Crystal record: Pb2GaBiO6 (P4/mmm)

Pb2GaBiO6 was derived from Pb2GaNbO6 (P4/mmm; itself made from PbTiO3 by substitution) by replacing Nb by V, then replacing V by Bi.

Method
Structure relaxed by PBEsol in the program VASP. Relaxed separately: the machine-learned potential PET-OMat-S.

Computing times, on virtual CPUs of a shared server
Method | k-points | One run
PBEsol (VASP) | 8×8×4 | 3.7 min on 1 CPU
LAK (VASP) | 8×8×4 | 2.2 min on 4 CPUs
PET-OMat-S | n/a | under 1 s on 1 CPU
One run is the wall time to compute the 10-atom cell from scratch, at fixed geometry with those k-points, plus any analysis of its bands, orbitals and charges, which differs between methods.

A machine-learned potential finds that this structure, once disturbed, distorts and gains at least 50 meV per atom. The density of states is a broadened average over interpolated bands, and can be 20% or more from the value at the Fermi level itself. The orbitals' densities at the program's own Fermi level add up to more than the PBEsol density of states. Two such values in three are over 10% too low, and some by half.

Properties
Method | Formation energy (eV/atom) | Volume per atom (Å³) | Density of states at E_F (states/eV per atom)
PBEsol | −1.182 | 13.48 | 0.09
PET-OMat-S | n/a | 14.12 | n/a

It has no band gap in PBEsol, and the states at the Fermi level are mainly O p.

Stability
At 0 K, PET-OMat-S finds it unstable, with imaginary vibration at the zone centre (down to 118i cm⁻¹).

Structure
The crystal is tetragonal (P4/mmm). Its primitive cell in POSCAR format:
Pb2GaBiO6
1.0
0 0 4.0773
-4.0773 0 0
0 -8.1081 0
O Ga Bi Pb
6 1 1 2
Direct
0 0.5 0
0.5 0 0
0.5 0.5 0.7408
0 0.5 0.5
0.5 0 0.5
0.5 0.5 0.2592
0.5 0.5 0.5
0.5 0.5 0
0 0 0.7118
0 0 0.2882